Relaxed structures: Ga3Al4P6Sb

In Ga3Al4P6Sb, every Sb atom was replaced by As or Bi. Each began in the structure of Ga3Al4P6Sb, and the atoms and the lattice relaxed within its symmetry.

Ga3Al4P6Sb (R3m), relaxed in PBEsol:
{"group": "R3m", "cell": {"a": 3.92, "c": 67.476}, "sites": [["Al", "3a", 0, 0, 0.0026], ["Al", "3a", 0, 0, 0.5674], ["Al", "3a", 0, 0, 0.7157], ["Al", "3a", 0, 0, 0.8543], ["Ga", "3a", 0, 0, 0.1414], ["Ga", "3a", 0, 0, 0.2901], ["Ga", "3a", 0, 0, 0.4287], ["P", "3a", 0, 0, 0.0378], ["P", "3a", 0, 0, 0.1765], ["P", "3a", 0, 0, 0.3248], ["P", "3a", 0, 0, 0.4636], ["P", "3a", 0, 0, 0.7508], ["P", "3a", 0, 0, 0.8896], ["Sb", "3a", 0, 0, 0.6067]]}

Ga3Al4P6Sb (R3m), relaxed in r2SCAN+rVV10:
{"group": "R3m", "cell": {"a": 3.922, "c": 67.422}, "sites": [["Al", "3a", 0, 0, 0.0025], ["Al", "3a", 0, 0, 0.5676], ["Al", "3a", 0, 0, 0.7156], ["Al", "3a", 0, 0, 0.8544], ["Ga", "3a", 0, 0, 0.1415], ["Ga", "3a", 0, 0, 0.29], ["Ga", "3a", 0, 0, 0.4286], ["P", "3a", 0, 0, 0.0377], ["P", "3a", 0, 0, 0.1766], ["P", "3a", 0, 0, 0.3247], ["P", "3a", 0, 0, 0.4636], ["P", "3a", 0, 0, 0.7507], ["P", "3a", 0, 0, 0.8897], ["Sb", "3a", 0, 0, 0.6068]]}

Ga3Al4P6As (R3m), relaxed in PBEsol:
{"group": "R3m", "cell": {"a": 3.88, "c": 66.534}, "sites": [["Al", "3a", 0, 0, 0.1438], ["Al", "3a", 0, 0, 0.2852], ["Al", "3a", 0, 0, 0.4298], ["Al", "3a", 0, 0, 0.9993], ["As", "3a", 0, 0, 0.3929], ["Ga", "3a", 0, 0, 0.5713], ["Ga", "3a", 0, 0, 0.713], ["Ga", "3a", 0, 0, 0.8577], ["P", "3a", 0, 0, 0.1081], ["P", "3a", 0, 0, 0.2496], ["P", "3a", 0, 0, 0.5359], ["P", "3a", 0, 0, 0.6776], ["P", "3a", 0, 0, 0.8222], ["P", "3a", 0, 0, 0.9636]]}

Ga3Al4P6As (R3m), relaxed in r2SCAN+rVV10:
{"group": "R3m", "cell": {"a": 3.878, "c": 66.501}, "sites": [["Al", "3a", 0, 0, 0.0007], ["Al", "3a", 0, 0, 0.5703], ["Al", "3a", 0, 0, 0.7148], ["Al", "3a", 0, 0, 0.8562], ["As", "3a", 0, 0, 0.6071], ["Ga", "3a", 0, 0, 0.1424], ["Ga", "3a", 0, 0, 0.287], ["Ga", "3a", 0, 0, 0.4287], ["P", "3a", 0, 0, 0.0364], ["P", "3a", 0, 0, 0.1779], ["P", "3a", 0, 0, 0.3224], ["P", "3a", 0, 0, 0.4641], ["P", "3a", 0, 0, 0.7503], ["P", "3a", 0, 0, 0.8919]]}

Ga3Al4P6Bi (R3m), relaxed in PBEsol:
{"group": "R3m", "cell": {"a": 3.919, "c": 68.198}, "sites": [["Al", "3a", 0, 0, 0.1467], ["Al", "3a", 0, 0, 0.2836], ["Al", "3a", 0, 0, 0.4345], ["Al", "3a", 0, 0, 0.9961], ["Bi", "3a", 0, 0, 0.394], ["Ga", "3a", 0, 0, 0.5712], ["Ga", "3a", 0, 0, 0.708], ["Ga", "3a", 0, 0, 0.859], ["P", "3a", 0, 0, 0.1117], ["P", "3a", 0, 0, 0.2489], ["P", "3a", 0, 0, 0.5366], ["P", "3a", 0, 0, 0.6739], ["P", "3a", 0, 0, 0.8242], ["P", "3a", 0, 0, 0.9614]]}

Ga3Al4P6As (R3m), held on the lattice of Ga3Al4P6Sb, relaxed in r2SCAN:
{"group": "R3m", "cell": {"a": 3.932, "c": 67.574}, "sites": [["Al", "3a", 0, 0, 0.1437], ["Al", "3a", 0, 0, 0.2853], ["Al", "3a", 0, 0, 0.4297], ["Al", "3a", 0, 0, 0.9993], ["As", "3a", 0, 0, 0.3929], ["Ga", "3a", 0, 0, 0.5713], ["Ga", "3a", 0, 0, 0.713], ["Ga", "3a", 0, 0, 0.8576], ["P", "3a", 0, 0, 0.1081], ["P", "3a", 0, 0, 0.2498], ["P", "3a", 0, 0, 0.5359], ["P", "3a", 0, 0, 0.6776], ["P", "3a", 0, 0, 0.8221], ["P", "3a", 0, 0, 0.9637]]}

Ga3Al4P6As (R3m), held on the lattice of Ga3Al4P6Sb, relaxed in PBEsol:
{"group": "R3m", "cell": {"a": 3.92, "c": 67.476}, "sites": [["Al", "3a", 0, 0, 0.0008], ["Al", "3a", 0, 0, 0.5703], ["Al", "3a", 0, 0, 0.7148], ["Al", "3a", 0, 0, 0.8562], ["As", "3a", 0, 0, 0.6071], ["Ga", "3a", 0, 0, 0.1424], ["Ga", "3a", 0, 0, 0.287], ["Ga", "3a", 0, 0, 0.4287], ["P", "3a", 0, 0, 0.0364], ["P", "3a", 0, 0, 0.1778], ["P", "3a", 0, 0, 0.3224], ["P", "3a", 0, 0, 0.464], ["P", "3a", 0, 0, 0.7503], ["P", "3a", 0, 0, 0.8918]]}
